Relaxed structures: Hf2CSn

The amount of Zr in Hf2CSn was varied, by putting it in place of one Hf atom in cells of 32 and 8 atoms. In each cell the atoms and the lattice relaxed.

Hf2CSn (P63/mmc), relaxed in r2SCAN (VASP):
{"group": "P6_3/mmc", "cell": {"a": 3.333, "c": 14.351}, "sites": [["C", "2a", 0, 0, 0], ["Hf", "4f", "1/3", "2/3", 0.0848], ["Sn", "2d", "1/3", "2/3", 0.75]]}

Hf2CSn (P63/mmc), relaxed in LDA (GPAW):
{"group": "P6_3/mmc", "cell": {"a": 3.285, "c": 14.176}, "sites": [["C", "2a", 0, 0, 0], ["Hf", "4f", "1/3", "2/3", 0.0853], ["Sn", "2d", "1/3", "2/3", 0.75]]}

Zr substituting for Hf in Hf2CSn (P63/mmc), 6.25% Zr, relaxed in r2SCAN (VASP) (doubtful: differences from other cells or methods may come from unequal k-meshes, smearings or other settings):
{"group": "P3m1", "cell": {"a": 6.66, "c": 14.435}, "sites": [["C", "1b", "1/3", "2/3", 0.5003], ["C", "1b", "1/3", "2/3", 0.9997], ["C", "3d", 0.3332, 0.1666, 0.5003], ["C", "3d", 0.3362, 0.1681, 0.9988], ["Hf", "1a", 0, 0, 0.4156], ["Hf", "1c", "2/3", "1/3", 0.5846], ["Hf", "1c", "2/3", "1/3", 0.9145], ["Hf", "3d", 0.1665, 0.3329, 0.9156], ["Hf", "3d", 0.1666, 0.3332, 0.5844], ["Hf", "3d", 0.5001, 0.0002, 0.4161], ["Hf", "3d", 0.5002, 0.0005, 0.0839], ["Sn", "1a", 0, 0, 0.75], ["Sn", "1c", "2/3", "1/3", 0.2502], ["Sn", "3d", 0.0007, 0.5003, 0.7498], ["Sn", "3d", 0.1679, 0.3358, 0.2507], ["Zr", "1a", 0, 0, 0.0862]]}

Zr substituting for Hf in Hf2CSn (P63/mmc), 6.25% Zr, relaxed in LDA (GPAW) (doubtful: differences from other cells or methods may come from unequal k-meshes, smearings or other settings):
{"group": "P3m1", "cell": {"a": 6.564, "c": 14.25}, "sites": [["C", "1b", "1/3", "2/3", 0.5002], ["C", "1b", "1/3", "2/3", 0.9998], ["C", "3d", 0.3332, 0.1666, 0.5002], ["C", "3d", 0.3351, 0.1675, 0.9991], ["Hf", "1a", 0, 0, 0.415], ["Hf", "1c", "2/3", "1/3", 0.5851], ["Hf", "1c", "2/3", "1/3", 0.9142], ["Hf", "3d", 0.1665, 0.3331, 0.9149], ["Hf", "3d", 0.1666, 0.3332, 0.585], ["Hf", "3d", 0.5, 0.0001, 0.4155], ["Hf", "3d", 0.5002, 0.0003, 0.0846], ["Sn", "1a", 0, 0, 0.75], ["Sn", "1c", "2/3", "1/3", 0.2502], ["Sn", "3d", 0.0004, 0.5002, 0.7498], ["Sn", "3d", 0.1676, 0.3352, 0.2505], ["Zr", "1a", 0, 0, 0.0862]]}

Zr substituting for Hf in Hf2CSn (P63/mmc), 6.25% Zr, relaxed in PBE (CP2K) (doubtful: differences from other cells or methods may come from unequal k-meshes, smearings or other settings):
{"group": "P3m1", "cell": {"a": 6.675, "c": 14.532}, "sites": [["C", "1b", "1/3", "2/3", 0.5003], ["C", "1b", "1/3", "2/3", 0.9998], ["C", "3d", 0.3333, 0.1666, 0.5003], ["C", "3d", 0.3367, 0.1683, 0.9987], ["Hf", "1a", 0, 0, 0.4168], ["Hf", "1c", "2/3", "1/3", 0.5836], ["Hf", "1c", "2/3", "1/3", 0.9155], ["Hf", "3d", 0.1664, 0.3328, 0.9167], ["Hf", "3d", 0.1666, 0.3332, 0.5834], ["Hf", "3d", 0.5, 0.0001, 0.4171], ["Hf", "3d", 0.5002, 0.0004, 0.0829], ["Sn", "1a", 0, 0, 0.75], ["Sn", "1c", "2/3", "1/3", 0.2503], ["Sn", "3d", 0.0007, 0.5003, 0.7498], ["Sn", "3d", 0.1675, 0.3349, 0.2506], ["Zr", "1a", 0, 0, 0.085]]}

Zr substituting for Hf in Hf2CSn (P63/mmc), 25% Zr, relaxed in r2SCAN (VASP):
8
Lattice="3.3442 0 0 -1.6721 2.8962 0 0 0 14.4257" pbc="T T T"
Zr 0 1.931 1.228
Sn 1.672 0.965 3.639
Hf 0 1.931 6.015
C 0 0 7.232
Hf 1.672 0.965 8.444
Sn 0 1.931 10.81
Hf 1.672 0.965 13.183
C 0 0 14.364

Zr substituting for Hf in Hf2CSn (P63/mmc), 25% Zr, relaxed in LDA (GPAW):
8
Lattice="3.2918 0 0 -1.6459 2.8507 0 0 0 14.235" pbc="T T T"
Zr 0 1.9 1.215
Sn 1.646 0.95 3.583
Hf 0 1.9 5.923
C 0 0 7.132
Hf 1.646 0.95 8.339
Sn 0 1.9 10.67
Hf 1.646 0.95 13.003
C 0 0 14.192

Zr substituting for Hf in Hf2CSn (P63/mmc), 25% Zr, relaxed in PBE (Quantum ESPRESSO):
8
Lattice="3.3524 0 0 -1.6762 2.9032 0 0 0 14.5542" pbc="T T T"
Zr 0 1.935 1.235
Sn 1.676 0.968 3.661
Hf 0 1.935 6.066
C 0 0 7.292
Hf 1.676 0.968 8.514
Sn 0 1.935 10.909
Hf 1.676 0.968 13.309
C 0 0 14.508
